Relaxed structures: CdB2GeO6

In CdB2GeO6, one B atom in 8 was replaced by Be, Si or In. All runs used one cell of 40 atoms, in which the atoms and the lattice relaxed.

Be substituting for B in CdB2GeO6 (R-3), 1 in 8, spin-polarized, relaxed in r2SCAN:
{"group": "R3", "cell": {"a": 9.43, "c": 15.199}, "sites": [["B", "3a", 0, 0, 0.7629], ["B", "9b", 0.0003, 0.4997, 0.7641], ["B", "9b", 0.1648, 0.3344, 0.5689], ["Be", "3a", 0, 0, 0.2349], ["Cd", "3a", 0, 0, 0.0011], ["Cd", "9b", 0.1655, 0.8322, 0.3328], ["Ge", "3a", 0, 0, 0.4996], ["Ge", "9b", 0.002, 0.504, 0.5003], ["O", "9b", 0.011, 0.1981, 0.0961], ["O", "9b", 0.0116, 0.6997, 0.0929], ["O", "9b", 0.0233, 0.1564, 0.7593], ["O", "9b", 0.0302, 0.3544, 0.5727], ["O", "9b", 0.0354, 0.8566, 0.5722], ["O", "9b", 0.1531, 0.6824, 0.5702], ["O", "9b", 0.1721, 0.1443, 0.243], ["O", "9b", 0.1779, 0.0325, 0.428]]}

Be substituting for B in CdB2GeO6 (R-3), 1 in 8, spin-polarized, relaxed in PBEsol:
{"group": "R3", "cell": {"a": 9.448, "c": 15.137}, "sites": [["B", "3a", 0, 0, 0.7628], ["B", "9b", 0.0004, 0.5, 0.764], ["B", "9b", 0.1646, 0.334, 0.5691], ["Be", "3a", 0, 0, 0.2341], ["Cd", "3a", 0, 0, 0.0011], ["Cd", "9b", 0.001, 0.5016, 0.9991], ["Ge", "3a", 0, 0, 0.4998], ["Ge", "9b", 0.0013, 0.5038, 0.5007], ["O", "9b", 0.0115, 0.1972, 0.0957], ["O", "9b", 0.0117, 0.6984, 0.0922], ["O", "9b", 0.0221, 0.1561, 0.759], ["O", "9b", 0.0296, 0.3533, 0.5732], ["O", "9b", 0.0343, 0.8555, 0.5726], ["O", "9b", 0.1542, 0.6828, 0.5708], ["O", "9b", 0.1721, 0.1458, 0.2432], ["O", "9b", 0.1784, 0.0317, 0.4277]]}

Si substituting for B in CdB2GeO6 (R-3), 1 in 8, relaxed in r2SCAN:
{"group": "R3", "cell": {"a": 9.472, "c": 15.54}, "sites": [["B", "3a", 0, 0, 0.7638], ["B", "9b", 0.0008, 0.4995, 0.2384], ["B", "9b", 0.0124, 0.5143, 0.7646], ["Cd", "3a", 0, 0, 0.9909], ["Cd", "9b", 0.0131, 0.5073, 0.9987], ["Ge", "3a", 0, 0, 0.5034], ["Ge", "9b", 0.0129, 0.5092, 0.5035], ["O", "9b", 0.0019, 0.6926, 0.0945], ["O", "9b", 0.0166, 0.1724, 0.108], ["O", "9b", 0.0187, 0.1547, 0.7627], ["O", "9b", 0.0322, 0.8504, 0.5771], ["O", "9b", 0.0331, 0.3553, 0.5719], ["O", "9b", 0.1521, 0.6814, 0.5736], ["O", "9b", 0.1701, 0.1396, 0.237], ["O", "9b", 0.1742, 0.4649, 0.0879], ["Si", "3a", 0, 0, 0.1885]]}

Si substituting for B in CdB2GeO6 (R-3), 1 in 8, relaxed in PBEsol:
{"group": "R3", "cell": {"a": 9.484, "c": 15.486}, "sites": [["B", "3a", 0, 0, 0.7634], ["B", "9b", 0.0015, 0.5001, 0.2383], ["B", "9b", 0.011, 0.514, 0.765], ["Cd", "3a", 0, 0, 0.9907], ["Cd", "9b", 0.0127, 0.5066, 0.9984], ["Ge", "3a", 0, 0, 0.5016], ["Ge", "9b", 0.0132, 0.5092, 0.5036], ["O", "9b", 0.0024, 0.6915, 0.0939], ["O", "9b", 0.0171, 0.1542, 0.7621], ["O", "9b", 0.0174, 0.1733, 0.1076], ["O", "9b", 0.0305, 0.8494, 0.5761], ["O", "9b", 0.0322, 0.3538, 0.5727], ["O", "9b", 0.1528, 0.6819, 0.5743], ["O", "9b", 0.1702, 0.1398, 0.2378], ["O", "9b", 0.1756, 0.4676, 0.0889], ["Si", "3a", 0, 0, 0.1882]]}

In substituting for B in CdB2GeO6 (R-3), 1 in 8, relaxed in r2SCAN:
{"group": "R3", "cell": {"a": 9.578, "c": 15.292}, "sites": [["B", "3a", 0, 0, 0.7619], ["B", "9b", 0.0023, 0.4931, 0.2355], ["B", "9b", 0.1615, 0.8281, 0.0989], ["Cd", "3a", 0, 0, 0.9938], ["Cd", "9b", 0.0018, 0.5001, 0.0009], ["Ge", "3a", 0, 0, 0.5006], ["Ge", "9b", 0.0182, 0.5178, 0.505], ["In", "3a", 0, 0, 0.1914], ["O", "9b", 0.0078, 0.6964, 0.0932], ["O", "9b", 0.0164, 0.1959, 0.1], ["O", "9b", 0.0251, 0.1554, 0.7595], ["O", "9b", 0.0279, 0.3544, 0.572], ["O", "9b", 0.0401, 0.8606, 0.5722], ["O", "9b", 0.165, 0.7007, 0.9152], ["O", "9b", 0.1666, 0.6948, 0.5688], ["O", "9b", 0.1813, 0.0381, 0.4297]]}

In substituting for B in CdB2GeO6 (R-3), 1 in 8, relaxed in PBEsol:
{"group": "R3", "cell": {"a": 9.592, "c": 15.234}, "sites": [["B", "3a", 0, 0, 0.7616], ["B", "9b", 0.0026, 0.4937, 0.2354], ["B", "9b", 0.1618, 0.8283, 0.0989], ["Cd", "3a", 0, 0, 0.9939], ["Cd", "9b", 0.0018, 0.5003, 0.0008], ["Ge", "3a", 0, 0, 0.5004], ["Ge", "9b", 0.0179, 0.5172, 0.5048], ["In", "3a", 0, 0, 0.1924], ["O", "9b", 0.0083, 0.696, 0.0929], ["O", "9b", 0.0162, 0.1953, 0.0998], ["O", "9b", 0.0238, 0.1551, 0.7588], ["O", "9b", 0.027, 0.3525, 0.5722], ["O", "9b", 0.0384, 0.8588, 0.5723], ["O", "9b", 0.1654, 0.7015, 0.9164], ["O", "9b", 0.1674, 0.6949, 0.5691], ["O", "9b", 0.1816, 0.0368, 0.4291]]}
